Crystal record: Mg4Pt3 (R-3m)

The starting structure is a calculated one from the Alexandria database (agm005534185).

How was it computed?
We optimised the atoms and lattice with plane-wave r2SCAN in our DFT code, keeping the symmetry. For comparison we relaxed it with PBEsol (our DFT code), the machine-learned potential PET-OMAD-S and GAM (VASP).

Computing times, on virtual CPUs of a shared AMD EPYC server
Method | k-points | One run
r2SCAN (our DFT code) | 10×10×10 | 72 s on 1 CPU
r2SCAN (VASP) | 10×10×10 | not given
PBEsol (our DFT code) | 10×10×10 | 37 s on 1 CPU
GAM (VASP) | 10×10×10 | not given
r2SCAN+SOC (our DFT code) | 10×10×10 | 1.8 min on 2 CPUs
HSE06 (our DFT code) | 10×10×10 | 37 s on 16 CPUs
PET-OMAD-S | n/a | under 1 s on 1 CPU
One run is the wall time to compute the 7-atom cell from scratch, at fixed geometry with those k-points, plus any analysis of its bands, orbitals and charges, which differs between methods.

GAM is a nonseparable gradient functional of the Minnesota family, made for molecules, including those with transition metals. The density of states is a broadened average over interpolated bands, and can be 20% or more from the value at the Fermi level itself.

What does the calculation predict?
Property | r2SCAN | PBEsol | PET-OMAD-S | GAM
Formation energy (eV/atom) | −0.803 | −0.705 | −0.711 | −0.417
Volume per atom (Å³) | 17.39 | 17.25 | 17.26 | 18.47
Bulk modulus (GPa) | n/a | 101 | 97 | n/a
Density of states at E_F (states/eV per atom) | 0.30 | 0.32 | n/a | 0.36
Shear modulus (GPa) | n/a | 39 | 39 | n/a
Debye temperature from elasticity (K) | n/a | 264 | 262 | n/a
Highest phonon at Γ (cm⁻¹) | n/a | 317 | 316 | n/a

It has no band gap in r2SCAN. It has none in HSE06 either. The force field EAM has no result, as it relaxes the crystal to another structure.

What is known of its stability?
At 0 K, PBEsol finds no imaginary vibration at the zone centre.

Where are the atoms?
The crystal is trigonal (R-3m). Its primitive cell in extended XYZ format, in Å:
7
Lattice="-4.4507 0 0 2.2254 -3.8544 0 0 -2.5696 7.0948" pbc="T T T"
Mg -2.225 -3.854 2.733
Mg 0 -2.57 4.362
Mg -2.225 -1.285 1.026
Mg 0 -5.139 6.069
Pt 0 0 0
Pt -2.225 -3.854 5.402
Pt 0 -2.57 1.693